Relaxed structures from a DFT study of P on O's site in CeO2 (Fm-3m)

They can include metastable forms and reference structures, such as a clean host or a free molecule. Learned potentials proposed many of the starting structures, and made any amorphous part.

A periodic cell (Ce39O77P, charge +3), relaxed in r2SCAN:
117
Lattice="-8.1565 5.4377 8.1565 -8.1565 -8.1565 5.4377 8.1565 5.4377 8.1565" pbc="T T T"
O -1.484 -1.406 1.357
Ce -2.759 -0.056 2.801
O -1.387 1.425 4.029
O 1.364 1.406 3.971
O -3.973 -3.984 4.061
O -4.053 -1.332 4.091
O -1.323 -1.32 4.081
O -4.089 1.346 4.091
O -6.945 -6.698 4.797
Ce -5.193 -5.161 5.414
Ce 0.024 0.033 5.428
Ce 2.732 2.716 5.448
Ce -2.621 -2.653 5.464
Ce -5.432 -0.003 5.452
Ce -2.726 2.714 5.47
P -7.188 -6.775 6.386
O -8.775 -6.692 6.636
O 1.355 1.359 6.748
O -6.737 -4.003 6.846
O -3.97 -3.982 6.821
O -6.782 -1.343 6.805
O -4.048 -1.313 6.805
O -1.319 -1.334 6.79
O -6.799 1.351 6.787
O -4.073 1.382 6.812
O -1.353 1.372 6.78
O -4.081 4.097 6.808
O -1.376 4.101 6.845
O 1.349 4.087 6.838
O 4.035 4.063 6.809
Ce -0.008 2.733 8.15
Ce -5.415 -2.647 8.181
Ce -8.158 -0.007 8.162
Ce -2.704 0.012 8.155
Ce -5.428 2.677 8.171
Ce 2.735 5.422 8.152
Ce -8.174 -5.161 8.389
O -4.075 -4.093 9.513
O -9.518 -1.33 9.531
O -6.789 -1.335 9.538
O -4.07 -1.349 9.518
O -1.354 -1.349 9.495
O -6.798 1.333 9.524
O 1.32 1.334 9.487
O -9.537 1.355 9.519
O -4.074 1.369 9.522
O -1.362 1.354 9.54
O -6.835 3.971 9.503
O 4.014 4.05 9.539
O -4.086 4.091 9.53
O -1.38 4.082 9.527
O 1.33 4.067 9.523
O -9.532 -3.988 9.614
O -6.774 -3.986 9.616
Ce -2.758 -2.727 10.834
Ce -10.849 -0.008 10.862
Ce -5.435 0.008 10.884
Ce -0.049 0.018 10.872
Ce -8.138 2.678 10.898
Ce -2.709 2.717 10.871
Ce 2.687 2.736 10.855
Ce -5.383 5.363 10.938
Ce 0.005 5.402 10.858
Ce -8.155 -2.645 10.963
O -1.401 -1.512 12.192
O -4.097 -1.353 12.237
O -12.293 -1.302 12.199
O -4.031 1.348 12.246
O -9.458 1.376 12.245
O -6.759 1.372 12.243
O 1.421 1.358 12.204
O -1.343 4.034 12.241
O -4.067 4.055 12.235
O 1.369 4.062 12.244
O -1.35 6.754 12.214
O 1.365 6.761 12.207
O -9.545 -1.334 12.264
O -6.806 -1.342 12.262
O -1.323 1.3 12.257
O -6.772 4.094 12.28
O -4.058 6.767 12.258
Ce -2.71 0.016 13.542
Ce 0.017 8.039 13.488
Ce -10.896 -2.701 13.611
Ce -8.136 0.016 13.62
Ce -5.43 2.703 13.623
Ce 0.024 2.728 13.611
Ce -2.704 5.404 13.605
O -1.496 9.286 14.82
O 1.351 9.467 14.846
O -4.075 1.335 14.936
O -9.521 -1.358 14.962
O -6.711 -1.371 14.955
O -3.825 -1.381 14.955
O -12.319 -1.309 14.957
O -9.467 1.369 14.957
O -6.777 1.354 14.951
O -1.378 1.352 15.011
O -1.345 4.031 14.954
O -6.79 4.075 15.047
O -4.078 4.066 14.954
O -1.377 6.698 14.95
O -4.112 6.762 14.974
Ce -0.215 10.354 16.11
Ce -10.86 -0.009 16.329
Ce -5.402 -0.013 16.298
Ce -8.146 2.696 16.338
Ce -2.731 2.742 16.3
Ce -5.466 5.412 16.336
Ce -2.831 8.04 16.321
O -9.495 1.339 17.633
O -6.753 1.323 17.621
O -4.064 1.34 17.678
O -4.082 4.038 17.65
O -4.124 6.746 17.682
O -6.799 4.051 17.925
Ce -5.359 2.647 18.997

A periodic cell (Ce39O77P, atomic moments summing to 0.8 μB), relaxed in r2SCAN:
117
Lattice="-8.1565 5.4377 8.1565 -8.1565 -8.1565 5.4377 8.1565 5.4377 8.1565" pbc="T T T"
O -1.4 -1.389 1.32
Ce -2.697 0.021 2.714
O -4.024 -4.006 4.018
O -4.055 -1.321 4.064
O -1.33 -1.323 4.055
O -4.089 1.382 4.084
O -1.399 1.408 4.118
O 1.357 1.366 4.182
Ce -5.324 -5.272 5.277
Ce -2.679 -2.669 5.429
Ce -5.432 0.013 5.431
Ce 0.013 0.026 5.449
Ce 2.702 2.709 5.445
Ce -2.759 2.732 5.482
P -6.794 -6.793 6.796
O -6.797 -3.968 6.797
O -4.042 -4.032 6.753
O -6.789 -1.32 6.794
O -4.068 -1.332 6.784
O -1.354 -1.34 6.783
O -6.797 1.364 6.79
O -4.084 1.378 6.811
O -1.369 1.377 6.818
O 1.351 1.368 6.833
O -6.824 4.046 6.754
O -4.106 4.105 6.829
O -1.384 4.098 6.832
O 1.342 4.087 6.813
O 4.052 4.072 6.779
Ce -5.45 -2.702 8.136
Ce -8.141 0.004 8.157
Ce -2.718 0.004 8.156
Ce -5.45 2.711 8.177
Ce -0.006 2.729 8.164
Ce -2.741 5.448 8.173
Ce -8.269 -5.275 8.315
O -4.107 -4.098 9.484
O -6.798 -1.354 9.523
O -4.084 -1.369 9.503
O -1.37 -1.367 9.493
O -9.514 -1.339 9.522
O -6.789 1.328 9.52
O -4.067 1.34 9.529
O -9.512 1.356 9.503
O -1.353 1.35 9.53
O 1.361 1.371 9.516
O -6.798 3.977 9.514
O -1.349 4.076 9.534
O 1.358 4.094 9.513
O 4.066 4.093 9.498
O -9.568 -4.016 9.583
O -6.824 -4.035 9.561
O -4.041 4.04 9.56
Ce -2.758 -2.724 10.83
Ce -10.841 0.008 10.845
Ce 2.716 2.771 10.836
Ce -8.155 -2.676 10.922
Ce -5.431 -0.004 10.881
Ce 0.013 -0.016 10.863
Ce -8.141 2.714 10.862
Ce -2.679 2.677 10.884
Ce -0.002 5.435 10.871
Ce -5.322 5.281 11.034
O -6.796 -1.353 12.245
O -4.088 -1.374 12.228
O -1.396 -1.399 12.192
O -12.195 -1.316 12.203
O -9.503 -1.338 12.244
O -6.781 1.347 12.24
O -4.054 1.329 12.249
O -9.492 1.38 12.225
O 1.386 1.411 12.196
O -1.335 4.065 12.244
O 1.377 4.101 12.228
O -1.348 6.785 12.223
O 1.359 6.8 12.223
O -1.33 1.331 12.256
O -6.77 4.039 12.272
O -4.024 4.014 12.293
O -4.042 6.761 12.269
Ce 0.002 8.123 13.546
Ce -5.436 -2.711 13.586
Ce -8.159 0.012 13.597
Ce -2.696 -0.014 13.599
Ce -5.44 2.677 13.632
Ce 0.016 2.732 13.607
Ce -2.685 5.438 13.624
O -9.506 1.37 14.935
O -1.358 6.784 14.947
O -1.412 9.461 14.886
O -12.284 -1.356 14.953
O -9.546 -1.355 14.953
O -6.797 -1.355 14.953
O -4.05 -1.355 14.955
O -1.309 -1.357 14.953
O -6.799 1.353 14.957
O -4.09 1.353 14.969
O -1.398 1.397 14.992
O -6.797 4.075 14.953
O -4.08 4.078 14.971
O -1.355 4.088 14.964
O -4.082 6.79 14.959
Ce -0.116 10.721 16.155
Ce -10.899 -0.002 16.296
Ce -5.435 0.001 16.321
Ce -8.163 2.718 16.305
Ce -2.754 2.753 16.317
Ce -5.454 5.442 16.312
Ce -2.754 8.13 16.308
O -9.54 1.349 17.638
O -6.807 4.079 17.636
O -6.813 1.359 17.656
O -4.103 1.375 17.69
O -4.082 4.095 17.666
O -4.08 6.808 17.655
Ce -5.453 2.738 19.025
O -6.796 4.087 20.285

A periodic cell (Ce39O77P, charge +2, atomic moments summing to 0.7 μB), relaxed in r2SCAN:
117
Lattice="-8.1565 5.4377 8.1565 -8.1565 -8.1565 5.4377 8.1565 5.4377 8.1565" pbc="T T T"
O -1.394 -1.388 1.33
Ce -2.704 0.011 2.716
O -4.018 -3.94 3.941
O -4.066 -1.297 4.052
O -1.348 -1.339 4.06
O 1.358 1.309 4.092
O -4.086 1.381 4.084
O -1.392 1.391 4.103
Ce -5.367 -5.12 5.13
Ce -2.677 -2.668 5.432
Ce -5.437 0.008 5.427
Ce 2.705 2.691 5.422
Ce -0.014 0.004 5.469
Ce -2.758 2.71 5.462
O -4.025 -4.08 6.718
O -6.8 -4.029 6.742
O -9.375 -6.8 6.799
P -6.418 -6.799 6.8
O -4.076 -1.359 6.782
O -6.796 -1.346 6.784
O -1.362 -1.35 6.791
O -6.795 1.366 6.807
O -4.091 1.371 6.815
O -1.375 1.357 6.81
O 1.35 1.352 6.775
O -6.821 4.072 6.81
O -4.103 4.098 6.841
O -1.39 4.078 6.806
O 1.346 4.065 6.776
O 4.051 4.06 6.76
Ce -5.451 -2.714 8.122
Ce -0.001 2.71 8.14
Ce -2.705 5.375 8.11
Ce -8.14 -0.003 8.157
Ce -2.734 -0.002 8.158
Ce -5.451 2.708 8.191
Ce -8.274 -5.321 8.262
O -6.822 -4.078 9.506
O -4.105 -4.106 9.471
O -9.512 -1.354 9.515
O -6.795 -1.373 9.507
O -4.09 -1.376 9.501
O -1.375 -1.365 9.505
O -9.511 1.347 9.514
O -6.797 1.34 9.53
O -1.361 1.343 9.526
O -4.077 1.355 9.533
O 1.353 1.371 9.464
O -1.337 4.065 9.499
O 1.354 4.102 9.483
O 4.07 4.102 9.475
O -9.552 -4.053 9.55
O -6.801 4.021 9.572
O -4.027 4.08 9.597
Ce -10.837 -0.004 10.834
Ce -0.014 -0.013 10.848
Ce 2.711 2.821 10.773
Ce -8.143 -2.702 10.889
Ce -2.76 -2.717 10.855
Ce -5.438 -0.014 10.888
Ce -8.169 2.681 10.878
Ce -2.678 2.662 10.882
Ce -0.025 5.437 10.874
Ce -5.368 5.114 11.184
O 1.34 1.479 12.113
O -9.489 -1.38 12.235
O -6.796 -1.378 12.235
O -4.087 -1.388 12.23
O -1.393 -1.398 12.214
O -9.504 1.352 12.244
O -1.347 4.079 12.226
O 1.357 4.132 12.21
O -4.021 6.72 12.212
O -1.331 6.812 12.231
O 1.362 6.808 12.234
O -12.179 -1.289 12.265
O -6.799 1.299 12.26
O -4.066 1.29 12.263
O -1.349 1.333 12.254
O -4.019 3.933 12.373
O -6.815 3.952 12.359
Ce -5.446 -2.712 13.564
Ce -8.181 -0.006 13.595
Ce -2.705 -0.017 13.599
Ce -0.013 2.751 13.593
Ce -2.679 5.437 13.636
Ce 0.014 8.132 13.579
Ce -5.445 2.61 13.699
O -4.084 6.784 14.919
O -1.392 9.485 14.92
O -12.974 -1.354 14.963
O -9.762 -1.363 14.953
O -6.873 -1.363 14.953
O -4.052 -1.363 14.955
O -6.803 1.328 14.988
O -4.086 1.33 14.996
O -9.493 1.364 14.971
O -1.394 1.382 14.986
O -6.804 4.059 15.007
O -4.081 4.064 15.014
O -1.356 4.085 14.956
O -1.355 6.787 14.956
Ce -0.115 10.755 16.211
Ce -5.445 -0.014 16.343
Ce -8.157 2.72 16.332
Ce -2.752 2.74 16.334
Ce -5.447 5.435 16.314
Ce -2.751 8.131 16.293
Ce -10.863 0.055 16.358
O -4.08 6.807 17.613
O -9.55 1.353 17.666
O -6.811 1.364 17.695
O -4.106 1.37 17.711
O -6.806 4.079 17.697
O -4.084 4.086 17.71
Ce -5.452 2.739 19.05
O -6.798 4.122 20.378

A periodic cell (Ce39O77P, charge +5), relaxed in r2SCAN:
117
Lattice="-8.1565 5.4377 8.1565 -8.1565 -8.1565 5.4377 8.1565 5.4377 8.1565" pbc="T T T"
O -1.427 -1.403 1.254
Ce -2.751 -0.042 2.773
O -1.321 -1.308 4.047
O -1.358 1.432 4.014
O 1.415 1.446 4.048
O -4.002 -4 4.079
O -4.04 -1.331 4.072
O -4.067 1.345 4.057
O -6.866 -6.882 4.944
Ce -5.209 -5.21 5.435
Ce -5.423 -0.017 5.425
Ce 0.035 0.051 5.43
Ce -2.705 2.727 5.434
Ce -2.646 -2.65 5.458
Ce 2.72 2.766 5.485
P -7.07 -7.076 6.514
O -8.636 -6.866 6.713
O -6.749 -4.095 6.825
O -3.994 -3.979 6.808
O -6.793 -1.378 6.792
O -4.059 -1.305 6.784
O -1.322 -1.319 6.765
O -6.755 1.328 6.768
O -4.06 1.406 6.78
O -1.344 1.388 6.756
O 1.362 1.377 6.774
O -4.105 4.104 6.801
O -1.393 4.123 6.824
O 1.326 4.112 6.819
O 3.999 4.107 6.805
Ce -5.442 -2.634 8.144
Ce -2.707 0.03 8.121
Ce -5.371 2.698 8.093
Ce -0.01 2.754 8.133
Ce -8.161 0.026 8.157
Ce -8.144 -5.195 8.366
O -4.097 -4.053 9.485
O -9.528 -1.324 9.523
O -4.112 -1.322 9.479
O -1.388 -1.325 9.469
O -6.803 -1.192 9.52
O 1.311 1.348 9.489
O -9.55 1.356 9.549
O -4.086 1.378 9.48
O -1.37 1.379 9.512
O -6.818 1.673 9.498
O -1.399 4.099 9.516
O 1.337 4.075 9.511
O 4.037 4.05 9.537
O -6.872 4.951 9.45
O -9.514 -3.993 9.581
O -6.788 -3.926 9.582
O -4.14 4.088 9.565
Ce -2.851 -2.687 10.74
Ce -0.064 0.065 10.819
Ce 0.017 5.398 10.849
Ce -8.169 -2.617 10.944
Ce -10.866 -0.008 10.871
Ce -5.45 0.071 10.874
Ce -8.207 2.708 10.94
Ce -2.71 2.739 10.853
Ce 2.69 2.728 10.862
Ce -5.206 5.471 11.105
O -1.422 -1.468 12.163
O -12.297 -1.308 12.221
O -6.807 -1.32 12.24
O -4.113 -1.299 12.191
O -1.351 1.326 12.224
O 1.404 1.283 12.203
O -9.475 1.409 12.237
O -6.798 1.39 12.229
O -4.066 1.393 12.22
O -1.316 4.039 12.24
O 1.384 4.026 12.236
O -6.736 4.105 12.224
O 1.388 6.747 12.19
O -1.315 6.759 12.215
O -9.55 -1.317 12.263
O -4.001 4.085 12.3
O -3.984 6.832 12.326
Ce -2.751 0.068 13.518
Ce 0.041 8.02 13.46
Ce -10.884 -2.688 13.614
Ce -5.427 -2.711 13.577
Ce -8.13 0.02 13.612
Ce -5.442 2.723 13.629
Ce 0.022 2.698 13.596
Ce -2.646 5.403 13.652
O -1.617 9.253 14.693
O -6.69 -1.358 14.94
O -3.798 -1.375 14.917
O -9.472 1.384 14.937
O -4.079 1.351 14.919
O 1.258 9.455 14.889
O -12.233 -1.298 15
O -9.483 -1.347 14.957
O -1.374 1.289 14.99
O -6.778 1.369 14.951
O -1.332 4.021 14.963
O -6.79 4.093 15.02
O -4.072 4.076 14.981
O -1.338 6.708 14.978
O -4.103 6.775 15.002
Ce -0.437 10.437 15.873
Ce -10.813 0.031 16.312
Ce -5.396 -0.005 16.29
Ce -8.15 2.71 16.323
Ce -2.725 2.741 16.305
Ce -5.464 5.418 16.338
Ce -2.855 8.03 16.34
O -6.745 1.317 17.636
O -9.488 1.369 17.593
O -4.06 1.349 17.67
O -4.097 4.033 17.671
O -4.135 6.746 17.697
O -6.822 4.05 17.93
Ce -5.373 2.656 18.991

A periodic cell (Ce39O77P, charge +4, atomic moments summing to 0.8 μB), relaxed in r2SCAN:
117
Lattice="-8.1565 5.4377 8.1565 -8.1565 -8.1565 5.4377 8.1565 5.4377 8.1565" pbc="T T T"
O -1.491 -1.385 1.346
Ce -2.778 -0.053 2.812
O -1.39 1.443 4.038
O 1.366 1.428 3.987
O -3.955 -3.971 4.057
O -4.057 -1.329 4.101
O -1.322 -1.303 4.082
O -4.094 1.344 4.101
O -6.929 -6.727 4.848
Ce -5.136 -5.16 5.401
Ce 0.024 0.04 5.446
Ce -2.611 -2.637 5.47
Ce -5.436 -0.01 5.461
Ce -2.74 2.72 5.489
Ce 2.731 2.727 5.464
P -7.186 -6.742 6.394
O -8.73 -6.71 6.656
O -6.746 -4.118 6.843
O -3.969 -3.971 6.819
O -6.783 -1.393 6.813
O -4.053 -1.307 6.814
O -1.32 -1.324 6.796
O -6.799 1.337 6.792
O -4.083 1.394 6.822
O -1.36 1.38 6.786
O 1.353 1.368 6.758
O -4.094 4.108 6.818
O 1.342 4.099 6.842
O 4.026 4.073 6.816
O -1.384 4.114 6.858
Ce -5.417 -2.651 8.186
Ce -8.158 0 8.165
Ce -2.715 0.022 8.16
Ce -5.43 2.704 8.177
Ce -0.013 2.742 8.154
Ce 2.729 5.43 8.158
Ce -8.195 -5.155 8.454
O -4.082 -4.085 9.513
O -9.515 -1.316 9.533
O -6.788 -1.298 9.54
O -4.081 -1.346 9.518
O -1.364 -1.341 9.503
O 1.312 1.337 9.493
O -9.537 1.372 9.525
O -6.804 1.41 9.526
O -4.082 1.38 9.525
O -1.368 1.361 9.546
O 4.008 4.049 9.549
O -6.847 4.117 9.497
O -4.09 4.102 9.548
O -1.384 4.088 9.534
O 1.328 4.069 9.529
O -9.544 -3.97 9.639
O -6.785 -3.96 9.622
Ce -2.773 -2.719 10.829
Ce -10.837 0.004 10.857
Ce -5.44 0.029 10.885
Ce -0.059 0.026 10.857
Ce -8.14 2.711 10.906
Ce -2.709 2.725 10.877
Ce 2.679 2.735 10.86
Ce 0.005 5.399 10.863
Ce -8.158 -2.62 10.979
Ce -5.353 5.385 10.975
O -1.394 -1.525 12.207
O -12.289 -1.289 12.205
O -4.097 -1.339 12.235
O 1.435 1.323 12.211
O -9.449 1.399 12.246
O -6.761 1.391 12.243
O -4.035 1.359 12.249
O -1.341 4.026 12.25
O -4.062 4.064 12.248
O -1.349 6.752 12.22
O 1.365 6.751 12.212
O -9.544 -1.318 12.269
O -6.804 -1.325 12.266
O -1.323 1.296 12.264
O 1.365 4.043 12.254
O -6.765 4.111 12.285
O -4.053 6.773 12.268
Ce -2.732 0.025 13.541
Ce 0.018 8.029 13.483
Ce -10.888 -2.696 13.62
Ce -8.135 0.029 13.623
Ce -5.434 2.71 13.632
Ce 0.022 2.702 13.616
Ce -2.694 5.399 13.618
O -1.522 9.269 14.802
O 1.331 9.471 14.848
O -4.078 1.339 14.937
O -9.519 -1.351 14.968
O -6.711 -1.366 14.959
O -3.824 -1.38 14.958
O -12.31 -1.296 14.967
O -1.378 1.322 15.033
O -9.468 1.379 14.96
O -6.779 1.36 14.956
O -1.341 4.016 14.959
O -4.078 4.07 14.963
O -1.375 6.69 14.96
O -4.115 6.767 14.98
O -6.793 4.082 15.053
Ce -0.256 10.34 16.075
Ce -10.848 -0.001 16.337
Ce -5.406 -0.014 16.302
Ce -8.148 2.699 16.344
Ce -2.734 2.744 16.304
Ce -5.468 5.414 16.341
Ce -2.845 8.037 16.329
O -9.496 1.343 17.633
O -6.754 1.319 17.626
O -4.069 1.34 17.683
O -4.082 4.037 17.656
O -4.13 6.746 17.687
O -6.804 4.05 17.934
Ce -5.358 2.648 18.986

A periodic cell (Ce39O77P, charge +7), relaxed in r2SCAN:
117
Lattice="-8.1565 5.4377 8.1565 -8.1565 -8.1565 5.4377 8.1565 5.4377 8.1565" pbc="T T T"
O -1.391 -1.388 1.324
Ce -2.754 -0.043 2.702
O 1.238 1.167 3.072
O -4.042 -4.043 3.868
O -4.108 -1.38 4.061
O -1.396 -1.394 4.06
O -4.119 1.313 4.079
O -1.392 1.35 4.133
Ce -5.32 -5.335 5.011
Ce -2.715 -2.731 5.404
Ce -5.454 -0.083 5.392
Ce -0.1 -0.091 5.499
Ce -2.814 2.662 5.48
Ce 2.712 2.902 5.582
O -3.971 -4.218 6.649
O 1.329 1.378 6.566
O -6.799 -1.673 6.773
O -4.085 -1.439 6.809
O -1.367 -1.374 6.774
O -6.801 1.208 6.771
O -4.116 1.288 6.779
O -1.39 1.307 6.817
O -6.838 3.997 6.791
O -4.11 4.024 6.796
O -1.383 4.028 6.794
O 4.064 4.116 6.822
O 1.354 4.111 6.855
O -6.359 -4.933 7.234
P -5.765 -6.213 7.834
Ce -5.467 2.579 8.077
Ce -0.017 2.691 8.13
Ce -2.663 5.329 8.06
Ce -5.367 -2.679 8.222
Ce -8.139 -0.065 8.154
Ce -2.728 -0.031 8.155
Ce -8.574 -5.327 8.27
O 1.353 1.349 9.434
O -4.038 -3.965 9.536
O -9.501 -1.374 9.472
O -6.764 -1.417 9.497
O -1.347 -1.359 9.511
O -4.075 -1.342 9.515
O -9.524 1.32 9.493
O -6.818 1.302 9.501
O -4.081 1.331 9.504
O -1.347 1.329 9.514
O -6.852 3.974 9.488
O -4.018 3.966 9.479
O -1.343 4.053 9.473
O 1.341 4.087 9.506
O 4.066 4.081 9.507
O -6.902 -4.182 9.61
O -9.675 -4.039 9.57
Ce -10.832 -0.041 10.776
Ce -0.011 -0.041 10.84
Ce -2.643 2.607 10.839
Ce 2.697 2.779 10.759
Ce -0.046 5.436 10.836
Ce -8.152 -2.713 10.894
Ce -2.713 -2.676 10.882
Ce -5.444 -0.001 10.887
Ce -8.252 2.61 10.865
Ce -5.423 4.695 10.913
O -4.65 7.279 11.6
O -12.174 -1.375 12.231
O -9.493 -1.425 12.199
O -6.795 -1.358 12.229
O -1.354 -1.4 12.233
O -4.069 -1.338 12.244
O -9.536 1.301 12.215
O -6.816 1.325 12.242
O -1.354 1.322 12.209
O -4.078 1.359 12.243
O 1.356 1.4 12.243
O -1.355 4.065 12.203
O 1.317 4.094 12.189
O -1.54 6.813 12.229
O 1.278 6.773 12.221
O -6.852 3.964 12.321
O -4.007 4.047 12.322
Ce -0.076 2.788 13.475
Ce -5.452 -2.668 13.621
Ce -8.16 -0.02 13.557
Ce -2.737 -0.023 13.566
Ce -0.01 8.104 13.581
Ce -5.443 2.604 13.703
Ce -2.647 5.391 13.676
O -4.073 6.83 14.722
O -13.373 -1.6 14.808
O -9.753 -1.356 14.916
O -6.885 -1.365 14.948
O -1.285 -1.356 14.946
O -9.434 1.391 14.943
O -1.293 1.411 14.938
O -1.37 4.088 14.911
O -1.368 9.493 14.938
O -4.073 -1.366 14.962
O -6.761 1.335 14.976
O -4.044 1.336 14.974
O -6.814 4.079 14.991
O -4.09 4.08 14.992
O -1.346 6.762 14.964
Ce -0.084 10.761 16.234
Ce -5.462 -0.034 16.344
Ce -10.703 0.179 16.292
Ce -8.11 2.731 16.337
Ce -2.801 2.755 16.331
Ce -5.453 5.436 16.273
Ce -2.725 8.138 16.281
O -4.087 6.787 17.506
O -6.811 1.335 17.69
O -4.148 1.334 17.686
O -9.48 1.378 17.665
O -6.784 4.07 17.709
O -4.092 4.066 17.676
Ce -5.463 2.654 19.018
O -6.806 4.065 20.463

A periodic cell (Ce39O77P, charge +6, atomic moments summing to 0.7 μB), relaxed in r2SCAN:
117
Lattice="-8.1565 5.4377 8.1565 -8.1565 -8.1565 5.4377 8.1565 5.4377 8.1565" pbc="T T T"
O -1.412 -1.38 1.246
Ce -2.768 -0.042 2.774
O 1.422 1.453 3.928
O -3.984 -3.977 4.045
O -1.319 -1.302 4.041
O -1.364 1.442 4.013
O -4.044 -1.326 4.062
O -4.074 1.344 4.052
O -6.82 -6.865 4.978
Ce -5.171 -5.172 5.389
Ce -5.428 -0.028 5.416
Ce 0.03 0.044 5.418
Ce -2.719 2.723 5.438
Ce -2.637 -2.64 5.45
Ce 2.724 2.771 5.464
P -7.074 -7.102 6.49
O -8.58 -6.836 6.741
O -1.345 1.384 6.745
O 1.361 1.38 6.705
O -6.745 -4.209 6.821
O -3.983 -3.97 6.791
O -6.793 -1.434 6.785
O -4.059 -1.308 6.779
O -1.319 -1.317 6.757
O -6.755 1.311 6.765
O -4.064 1.402 6.777
O -4.111 4.105 6.803
O -1.401 4.123 6.829
O 1.33 4.11 6.81
O 3.992 4.106 6.785
Ce -5.439 -2.646 8.143
Ce -2.707 0.027 8.112
Ce -5.364 2.68 8.088
Ce -0.013 2.757 8.114
Ce -8.158 0.021 8.154
Ce -8.185 -5.154 8.397
O -4.105 -4.063 9.474
O -9.524 -1.314 9.515
O -4.116 -1.333 9.469
O -1.39 -1.325 9.468
O -6.803 -1.187 9.514
O 1.307 1.345 9.452
O -9.547 1.369 9.545
O -4.084 1.369 9.471
O -1.369 1.379 9.5
O -6.816 1.684 9.496
O -1.396 4.098 9.51
O 1.336 4.077 9.499
O 4.042 4.05 9.522
O -6.834 4.982 9.476
O -9.54 -3.972 9.601
O -6.799 -3.915 9.584
O -4.13 4.078 9.573
Ce -2.853 -2.682 10.73
Ce -0.065 0.074 10.794
Ce -2.699 2.727 10.845
Ce 2.685 2.735 10.834
Ce 0.01 5.395 10.844
Ce -10.857 -0.006 10.853
Ce -5.45 0.069 10.869
Ce -8.207 2.696 10.946
Ce -8.168 -2.606 10.953
Ce -5.168 5.43 11.144
O -1.401 -1.47 12.177
O -12.285 -1.298 12.213
O -6.805 -1.316 12.24
O -4.105 -1.301 12.182
O -1.351 1.322 12.217
O 1.411 1.283 12.183
O -9.47 1.408 12.238
O -6.801 1.387 12.23
O -4.07 1.385 12.216
O -1.307 4.032 12.237
O 1.378 4.02 12.227
O -6.727 4.101 12.232
O 1.386 6.742 12.184
O -1.312 6.758 12.214
O -9.546 -1.317 12.262
O -3.978 4.059 12.319
O -3.971 6.819 12.335
Ce 0.044 8.011 13.449
Ce -2.768 0.076 13.509
Ce -10.891 -2.695 13.608
Ce -5.433 -2.708 13.569
Ce -8.139 0.022 13.617
Ce -5.448 2.714 13.636
Ce 0.016 2.687 13.581
Ce -2.633 5.398 13.664
O -1.621 9.25 14.684
O -6.711 -1.358 14.938
O -3.801 -1.373 14.912
O -9.473 1.386 14.941
O -4.087 1.35 14.915
O 1.252 9.46 14.906
O -12.351 -1.295 15.002
O -9.542 -1.346 14.955
O -1.381 1.292 14.991
O -6.781 1.367 14.956
O -1.329 4.018 14.957
O -6.795 4.09 15.022
O -4.073 4.078 14.985
O -1.335 6.71 14.977
O -4.105 6.781 14.994
Ce -0.453 10.423 15.854
Ce -10.823 0.033 16.315
Ce -5.405 -0.009 16.289
Ce -8.152 2.708 16.322
Ce -2.736 2.745 16.305
Ce -5.466 5.417 16.32
Ce -2.859 8.028 16.331
O -6.751 1.314 17.642
O -9.498 1.367 17.589
O -4.072 1.344 17.667
O -4.099 4.032 17.663
O -4.136 6.744 17.677
O -6.825 4.049 17.936
Ce -5.366 2.655 18.975

A periodic cell (Ce20O39P, charge +5), relaxed in r2SCAN:
60
Lattice="-2.7188 5.4377 8.1565 8.1565 5.4377 2.7188 -8.1565 5.4377 -2.7188" pbc="T T T"
O -4.791 7.008 -1.103
P -6.352 7.183 -0.869
Ce -2.598 2.628 -0.043
Ce -2.751 8.218 0.048
Ce 0.023 10.832 0.01
Ce -5.249 4.95 0.139
O -6.648 6.964 0.679
O -4.127 9.469 1.325
O -3.925 3.902 1.44
O -1.309 4.219 1.37
O 1.343 6.538 1.361
O -4.091 6.692 1.421
O -1.38 6.901 1.354
O 1.423 9.396 1.392
O -1.362 9.555 1.377
O 1.521 3.277 1.559
Ce 2.756 5.456 2.736
Ce 0.008 8.125 2.739
Ce -5.433 8.199 2.702
Ce -2.669 10.861 2.708
Ce -2.776 5.568 2.767
Ce -0.433 2.964 2.914
O 4.165 6.702 4.028
O -4.052 9.504 4.028
O 1.218 4.131 4.118
O 1.437 6.819 4.097
O -4.107 6.85 4.112
O -1.337 6.864 4.101
O 6.909 6.86 4.117
O -9.499 9.547 4.135
O -6.765 9.519 4.091
O 1.395 9.515 4.103
O -1.328 9.559 4.095
O -4.009 12.197 4.071
O -1.53 4.23 4.215
O -1.357 12.305 4.159
Ce -2.692 8.159 5.443
Ce -5.355 10.771 5.351
Ce -0.073 10.912 5.395
Ce 0.017 5.479 5.489
Ce 2.838 8.061 5.459
Ce -2.829 13.647 5.524
O 1.279 12.283 6.562
O 1.427 9.616 6.651
O -4.019 6.765 6.814
O -6.68 9.508 6.796
O -4.012 9.494 6.761
O 4.03 9.511 6.849
O -1.321 9.641 6.811
O -4.34 12.236 6.801
O -1.501 12.296 6.823
O 1.469 6.809 6.854
O -1.294 6.865 6.863
Ce 0.181 8.356 7.771
Ce 2.74 10.908 8.144
Ce -2.847 10.98 8.096
Ce -0.008 13.562 8.099
O 1.381 9.576 9.399
O 1.376 12.274 9.448
O 4.082 9.524 9.585
